Relaxed structures: Pt3TeSe5

Sheets with different numbers of (0001) layers were taken from layered Pt3TeSe5, stacked as in the bulk. Each sheet stands free in vacuum, and its atoms and in-plane lattice relaxed.

Pt3TeSe5 (R3), relaxed in rVV10:
{"group": "R3", "cell": {"a": 6.717, "c": 15.623}, "sites": [["Pt", "9b", 0.0008, 0.662, 0.9991], ["Se", "3a", 0, 0, 0.4164], ["Se", "3a", 0, 0, 0.7486], ["Se", "9b", 0.0069, 0.3385, 0.582], ["Te", "3a", 0, 0, 0.0916]]}

A sheet of Pt3TeSe5 (R3), 1 layer, relaxed in r2SCAN+D3(BJ):
9
Lattice="6.465 0 0 -3.2325 5.5989 0 0 0 15.754" pbc="T T F"
Te 0 0 6.467
Se 3.233 1.866 6.645
Se 0 3.733 6.645
Pt 2.184 0 7.945
Pt -1.092 1.891 7.945
Pt 2.141 3.708 7.945
Se 4.345 0 9.263
Se 1.06 1.836 9.263
Se -2.173 3.763 9.263

A sheet of Pt3TeSe5 (R3), 1 layer, relaxed in rVV10:
9
Lattice="6.5922 0 0 -3.2961 5.709 0 0 0 15.754" pbc="T T F"
Te 0 0 6.436
Se 3.296 1.903 6.618
Se 0 3.806 6.618
Pt 2.226 0 7.946
Pt -1.113 1.928 7.946
Pt 2.183 3.781 7.946
Se 4.429 0 9.291
Se 1.082 1.873 9.291
Se -2.215 3.836 9.291

A sheet of Pt3TeSe5 (R3), 2 layers, relaxed in r2SCAN+D3(BJ):
18
Lattice="6.4964 0 0 -3.2482 5.626 0 0 0 20.958" pbc="T T F"
Te 0 0 6.364
Se 3.248 1.875 6.537
Se 0 3.751 6.524
Pt -1.096 1.903 7.835
Pt 2.148 3.726 7.835
Pt -1.052 5.624 7.835
Se 4.369 0.007 9.131
Se 1.07 1.839 9.131
Se 4.306 3.78 9.131
Te 0 3.751 11.814
Se 0 0 11.982
Se 3.248 1.875 11.975
Pt 2.15 0.027 13.259
Pt 5.398 1.849 13.259
Pt 2.196 3.751 13.259
Se 1.062 1.909 14.576
Se -2.126 3.752 14.576
Se 1.064 5.591 14.576

A sheet of Pt3TeSe5 (R3), 2 layers, relaxed in rVV10:
18
Lattice="6.6415 0 0 -3.3208 5.7517 0 0 0 20.958" pbc="T T F"
Te 0 0 6.369
Se 3.321 1.917 6.544
Se 0 3.834 6.529
Pt -1.119 1.945 7.867
Pt 2.196 3.81 7.867
Pt -1.077 5.749 7.867
Se 4.464 0.008 9.188
Se 1.096 1.882 9.188
Se 4.403 3.862 9.188
Te 0 3.834 11.761
Se 0 0 11.925
Se 3.321 1.917 11.918
Pt 2.198 0.027 13.228
Pt 5.519 1.89 13.228
Pt 2.245 3.834 13.228
Se 1.086 1.951 14.569
Se -2.174 3.836 14.569
Se 1.088 5.716 14.569
